Relaxed structures: V5Al3

Films of V5Al3 with (100) faces were cut to different thicknesses. Each has the bulk's composition, and bare surfaces. The in-plane lattice was held at the bulk's, and all atoms relaxed.

V5Al3 (I-4m2), relaxed in PBEsol:
{"group": "I-4m2", "cell": {"a": 3.691, "c": 16.049}, "sites": [["Al", "2b", 0, 0, 0.5], ["Al", "4f", 0, 0.5, 0.627], ["V", "2a", 0, 0, 0], ["V", "4e", 0, 0, 0.2489], ["V", "4f", 0, 0.5, 0.1266]]}

The (100) surface of V5Al3 (I-4m2), 3.7 Å film, relaxed in r2SCAN:
16
Lattice="3.7105 0 0 0 16.1326 0 0 0 14.8453" pbc="T T F"
Al 1.855 0.286 6.15
Al 0 14.051 6.083
Al 0 9.815 6.379
V 1.855 11.745 6.372
V 0 2.208 6.645
V 1.855 4.185 6.936
V 1.855 8.028 6.961
V 0 6.146 7.073
V 1.855 14.212 7.772
V 0 12.251 7.909
V 0 16.094 7.884
V 1.855 10.274 8.2
Al 1.855 1.749 8.466
V 0 3.679 8.473
Al 0 8.352 8.696
Al 1.855 5.985 8.762

The (100) surface of V5Al3 (I-4m2), 3.7 Å film, relaxed in PBEsol:
16
Lattice="3.6906 0 0 0 16.0489 0 0 0 14.8453" pbc="T T F"
Al 0 13.951 6.05
Al 1.845 0.309 6.14
V 1.845 11.713 6.348
Al 0 9.758 6.368
V 0 2.23 6.67
V 1.845 4.141 6.953
V 1.845 7.964 6.995
V 0 6.105 7.099
V 1.845 14.13 7.746
V 0 12.165 7.892
V 0 15.988 7.851
V 1.845 10.254 8.176
Al 1.845 1.733 8.478
V 0 3.688 8.497
Al 0 8.334 8.705
Al 1.845 5.927 8.795

The (100) surface of V5Al3 (I-4m2), 5.5 Å film, relaxed in r2SCAN:
24
Lattice="3.7105 0 0 0 16.1326 0 0 0 16.6906" pbc="T T F"
Al 1.855 0.126 6.414
Al 0 9.969 6.385
V 0 6.038 6.544
Al 0 14.103 6.547
V 0 2.057 6.596
V 1.855 4.103 6.615
V 1.855 8.033 6.566
V 1.855 12.008 6.78
V 0 0.104 8.345
Al 1.855 2.098 8.345
V 0 4.087 8.345
Al 1.855 6.066 8.345
Al 0 8.019 8.345
V 1.855 9.975 8.345
V 0 12.013 8.345
V 1.855 14.158 8.345
V 1.855 12.008 9.911
V 0 2.057 10.095
V 1.855 4.103 10.075
V 0 6.038 10.147
V 1.855 8.033 10.125
Al 0 14.103 10.144
Al 1.855 0.126 10.277
Al 0 9.969 10.306

The (100) surface of V5Al3 (I-4m2), 5.5 Å film, relaxed in PBEsol:
24
Lattice="3.6906 0 0 0 16.0489 0 0 0 16.6906" pbc="T T F"
Al 1.845 0.155 6.41
Al 0 9.924 6.383
Al 0 14.013 6.549
V 0 2.098 6.617
V 1.845 4.069 6.609
V 0 5.989 6.552
V 1.845 7.971 6.581
V 1.845 11.945 6.834
V 0 0.11 8.345
Al 1.845 2.095 8.345
V 0 4.072 8.345
Al 1.845 6.014 8.345
Al 0 7.959 8.345
V 1.845 9.89 8.345
V 0 11.941 8.345
V 1.845 14.103 8.345
V 1.845 11.945 9.857
V 0 2.098 10.073
V 1.845 4.069 10.081
V 0 5.989 10.139
V 1.845 7.971 10.11
Al 0 14.013 10.141
Al 1.845 0.155 10.281
Al 0 9.924 10.307

The (100) surface of V5Al3 (I-4m2), 7.4 Å film, relaxed in r2SCAN:
32
Lattice="3.7105 0 0 0 16.1326 0 0 0 18.5359" pbc="T T F"
Al 1.855 0.227 6.301
Al 0 9.875 6.364
Al 0 14.051 6.375
V 0 2.174 6.647
V 1.855 11.856 6.632
V 0 6.029 6.733
V 1.855 7.976 6.654
V 1.855 4.163 6.75
V 0 0.036 8.183
V 0 12.078 8.216
V 1.855 14.191 8.158
V 1.855 10.031 8.32
Al 1.855 2.075 8.384
V 0 4.053 8.536
Al 1.855 6.058 8.533
Al 0 8.055 8.452
V 1.855 12.12 10
Al 0 14.124 10.003
Al 1.855 16.121 10.084
V 0 1.964 10.216
Al 0 10.141 10.152
V 1.855 4.012 10.32
V 0 6.125 10.378
V 1.855 8.103 10.353
V 0 12.229 11.785
V 1.855 14.095 11.803
V 0 3.79 11.904
V 1.855 10.241 11.888
V 0 16.042 11.882
Al 1.855 1.808 12.172
Al 1.855 5.984 12.161
Al 0 8.293 12.235

The (100) surface of V5Al3 (I-4m2), 7.4 Å film, relaxed in PBEsol:
32
Lattice="3.6906 0 0 0 16.0489 0 0 0 18.5359" pbc="T T F"
Al 1.845 0.253 6.294
Al 0 9.829 6.365
Al 0 13.961 6.354
V 0 2.199 6.683
V 1.845 7.914 6.673
V 1.845 11.811 6.659
V 1.845 4.127 6.772
V 0 5.975 6.762
V 1.845 14.119 8.146
V 0 0.033 8.169
V 0 12.018 8.219
V 1.845 9.972 8.315
Al 1.845 2.069 8.405
Al 1.845 6.017 8.55
Al 0 8.006 8.459
V 0 4.037 8.566
V 1.845 12.062 9.97
Al 0 14.042 9.986
Al 0 10.094 10.131
Al 1.845 16.03 10.077
V 0 1.947 10.221
V 1.845 3.994 10.317
V 0 6.094 10.39
V 1.845 8.058 10.366
V 0 12.151 11.764
V 1.845 13.999 11.774
V 0 3.787 11.877
V 1.845 10.224 11.853
V 0 15.939 11.863
Al 1.845 1.805 12.171
Al 1.845 5.937 12.182
Al 0 8.278 12.242

The (100) surface of V5Al3 (I-4m2), 9.2 Å film, relaxed in r2SCAN:
40
Lattice="3.7105 0 0 0 16.1326 0 0 0 20.3812" pbc="T T F"
Al 1.855 0.117 6.395
Al 0 9.983 6.371
Al 0 14.067 6.519
V 0 2.058 6.623
V 1.855 4.103 6.598
V 0 6.027 6.557
V 1.855 8.063 6.569
V 1.855 11.96 6.736
V 0 0.024 8.299
Al 1.855 6.047 8.334
Al 0 8.038 8.34
V 1.855 10.035 8.332
V 1.855 14.178 8.334
Al 1.855 2.071 8.366
V 0 4.049 8.355
V 0 12.081 8.367
Al 1.855 0.045 10.191
V 0 2.068 10.191
V 1.855 4.092 10.191
V 0 6.027 10.191
V 1.855 8.054 10.191
Al 0 10.076 10.191
V 1.855 12.053 10.191
Al 0 14.106 10.191
Al 1.855 2.071 12.015
V 0 4.049 12.026
Al 1.855 6.047 12.047
Al 0 8.038 12.042
V 1.855 10.035 12.05
V 0 12.081 12.014
V 1.855 14.178 12.047
V 0 0.024 12.082
V 1.855 11.96 13.646
V 0 2.058 13.758
V 1.855 4.103 13.783
V 0 6.027 13.824
V 1.855 8.063 13.812
Al 0 14.067 13.863
Al 1.855 0.117 13.986
Al 0 9.983 14.01

The (100) surface of V5Al3 (I-4m2), 9.2 Å film, relaxed in PBEsol:
40
Lattice="3.6906 0 0 0 16.0489 0 0 0 20.3812" pbc="T T F"
Al 1.845 0.143 6.391
Al 0 9.943 6.378
Al 0 13.971 6.528
V 1.845 4.062 6.619
V 0 5.98 6.585
V 1.845 8.009 6.59
V 0 2.089 6.655
V 1.845 11.9 6.786
V 0 0.026 8.287
Al 1.845 6.006 8.345
Al 0 7.993 8.344
V 1.845 9.975 8.34
V 1.845 14.114 8.333
Al 1.845 2.064 8.383
V 0 4.033 8.38
V 0 12.009 8.394
Al 1.845 0.043 10.191
V 0 2.057 10.191
V 1.845 4.069 10.191
V 0 5.999 10.191
V 1.845 8.007 10.191
Al 0 10.024 10.191
V 1.845 11.992 10.191
Al 0 14.032 10.191
Al 1.845 2.064 11.998
V 0 4.033 12.001
Al 1.845 6.006 12.037
Al 0 7.993 12.037
V 1.845 9.975 12.042
V 0 12.009 11.987
V 1.845 14.114 12.048
V 0 0.026 12.095
V 1.845 11.9 13.595
V 0 2.089 13.727
V 1.845 4.062 13.763
V 0 5.98 13.797
V 1.845 8.009 13.791
Al 0 13.971 13.853
Al 1.845 0.143 13.99
Al 0 9.943 14.003
